TiVNi2Si3Ge (C2/m)

TiVNi2Si3Ge was built from TiVNi2Si4 (Pmm2; itself made from TiSi by substitution) by rearranging the Ti and V atoms into a pattern of space group I4/mmm, then replacing 25% of the Si by Ge in an ordered pattern.

Method
Structure relaxed by r2SCAN in the program VASP. Also run on that structure: N12 (VASP). Relaxed separately: PBEsol (GPAW) and the machine-learned potential MACE-MPA-0.

Computing times, on virtual CPUs of a shared Intel Xeon server
Method | k-points | One run
r2SCAN (VASP) | 10×10×10 | not given
PBEsol (GPAW) | 10×10×10 | 5.6 min on 8 CPUs
N12 (VASP) | 10×10×10 | not given
MACE-MPA-0 | n/a | under 1 s on 1 CPU
One run is the wall time to compute the 8-atom cell from scratch, at fixed geometry with those k-points, plus any analysis of its bands, orbitals and charges, which differs between methods.

A machine-learned potential finds that this structure, once disturbed, distorts and gains at least 11 meV per atom. The properties listed below are for a state with no moment on Ni. N12 is a nonseparable gradient functional of the Minnesota family, fitted to molecules and solids. The density of states is a broadened average over interpolated bands, and can be 20% or more from the value at the Fermi level itself.

Structure
The crystal is monoclinic, C2/m (No. 12), with a = 6.920 Å, b = 7.315 Å, c = 5.240 Å, β = 130.9°. Its sites are Ge 2a (0, 0, 0); Si 2b (0, 1/2, 0), 4f (1/4, 1/4, 1/2); Ti 2c (0, 0, 1/2); V 2d (0, 1/2, 1/2); Ni 4e (1/4, 1/4, 0).

Properties
Property | Method and value
Formation energy (eV/atom) | r2SCAN gives −0.321, PBEsol gives −0.433, MACE-MPA-0 gives −0.400
Volume per atom (Å³) | r2SCAN gives 12.52, PBEsol gives 12.48, MACE-MPA-0 gives 12.58
Bulk modulus (GPa) | MACE-MPA-0 gives 169
Density of states within 0.4 eV of E_F (states/eV per atom) | r2SCAN gives 0.57, PBEsol gives 0.63, N12 gives 0.63

It has no band gap in r2SCAN, and the states at the Fermi level are mainly V d and Ni d.

Stability
At 0 K, MACE-MPA-0 finds it unstable, with imaginary vibration at the zone centre (down to 71i cm⁻¹).